Computed properties of SnHg2STe2 (P-3m1)

SnHg2STe2 was derived from SnGe2STe2 (P-3m1; itself made from GeTe by substitution) by replacing Ge by Hg.

VASP relaxed the cell in r2SCAN, with PBE PAW potentials (S, Sn_d, Te, Hg), a 500 eV cutoff, Gaussian smearing of 0.1 eV. A copy was also relaxed with PBEsol (VASP) and the machine-learned potential PET-OMat-S.

Computing times, on virtual CPUs of a shared Intel Xeon server
Method | k-points | One run
r2SCAN (VASP) | 10×10×4 | 4.6 min on 1 CPU
PBEsol (VASP) | 10×10×4 | 2.3 min on 1 CPU
rSCAN (VASP) | 10×10×4 | 6.9 min on 1 CPU
mBEEF (VASP) | 10×10×4 | 2.6 min on 2 CPUs
HSE06 (VASP) | 10×10×4 | 33 min on 16 CPUs
PET-OMat-S | n/a | under 1 s on 1 CPU
One run is the wall time to compute the 6-atom cell from scratch, at fixed geometry with those k-points, plus any analysis of its bands, orbitals and charges, which differs between methods. HSE06 (VASP) takes its exact exchange from every second k-point along each axis.

A machine-learned potential finds that this structure, once disturbed, distorts and gains at least 80 meV per atom. The formation energy's elemental references include the S8 molecule. The density of states is a broadened average over interpolated bands, and can be 20% or more from the value at the Fermi level itself.

data_SnHg2STe2
_symmetry_space_group_name_H-M 'P-3m1'
_symmetry_Int_Tables_number 164
_cell_length_a 4.239
_cell_length_b 4.239
_cell_length_c 10.317
_cell_angle_alpha 90
_cell_angle_beta 90
_cell_angle_gamma 120
loop_
_atom_site_label
_atom_site_fract_x
_atom_site_fract_y
_atom_site_fract_z
S1 0 0 0.5
Hg1 0.3333 0.6667 0.3617
Sn1 0 0 0
Te1 0.6667 0.3333 0.1765

Method | Formation energy (eV/atom) | Volume per atom (Å³) | Bulk modulus (GPa) | Density of states at E_F (states/eV per atom)
r2SCAN | −0.115 | 26.76 | n/a | 0.28
PBEsol | −0.130 | 25.74 | n/a | 0.28
PET-OMat-S | −0.075 | 27.58 | 46 | n/a

It has no band gap in r2SCAN. It has none in HSE06 either.

At 0 K, PET-OMat-S finds it unstable, with imaginary vibration at the zone centre (down to 66i cm⁻¹).